Crystal record: Ti2NbVO8 (Pmmm)

The starting structure is that of NbO2 (P4_2/mnm), with 1/2 of the Nb replaced by Ti and 1/4 of the Nb replaced by V in one ordered arrangement.

Structure relaxed by PBEsol in a DFT program. Relaxed separately: the machine-learned potential SevenNet-0.

Computing times, on virtual CPUs of a shared Intel Xeon (Granite Rapids) server
Method | k-points | One run
PBEsol | 11×5×5 | 86 s on 2 CPUs
r2SCAN | 11×5×5 | 5.7 min on 1 CPU
HSE06 | 6×3×3 | 2.5 min on 4 CPUs
SevenNet-0 | n/a | under 1 s on 1 CPU
One run is the wall time to compute the 12-atom cell from scratch, at fixed geometry with those k-points, plus any analysis of its bands, orbitals and charges, which differs between methods.

A machine-learned potential finds that this structure, once disturbed, distorts and gains at least 5 meV per atom. The density of states is a broadened average over interpolated bands, and can be 20% or more from the value at the Fermi level itself. Bulk Ti2NbVO8 was computed with parallel spins. At its relaxed geometry under PBEsol, the lower of two antiparallel starts ends about 35 meV per magnetic atom higher, and no other order was tried.

The crystal is orthorhombic (Pmmm). Its primitive cell in JSON:
{"lattice_angstrom": [[2.944, 0.0, 0.0], [0.0, 6.5961, 0.0], [0.0, 0.0, 6.53]], "species": ["O", "O", "O", "O", "O", "O", "O", "O", "Ti", "Ti", "V", "Nb"], "fractional": [[0.0, 0.0, 0.3033], [0.5, 0.3029, 0.5], [0.0, 0.0, 0.6967], [0.5, 0.6971, 0.5], [0.0, 0.5, 0.8043], [0.5, 0.7985, 0.0], [0.0, 0.5, 0.1957], [0.5, 0.2015, 0.0], [0.5, 0.0, 0.5], [0.5, 0.5, 0.0], [0.0, 0.5, 0.5], [0.0, 0.0, 0.0]]}

At 0 K, SevenNet-0 finds it unstable, with imaginary vibration at the zone centre (down to 161i cm⁻¹).

Property | Method and value
Formation energy (eV/atom) | PBEsol gives −2.798
Spin moment per atom (μB) | PBEsol gives 0.13
Volume per atom (Å³) | PBEsol gives 10.57, SevenNet-0 gives 11.14
Density of states within 0.4 eV of E_F (states/eV per atom) | PBEsol gives 0.42

It has no band gap in PBEsol, and the states at the Fermi level are mainly V d and Ti d.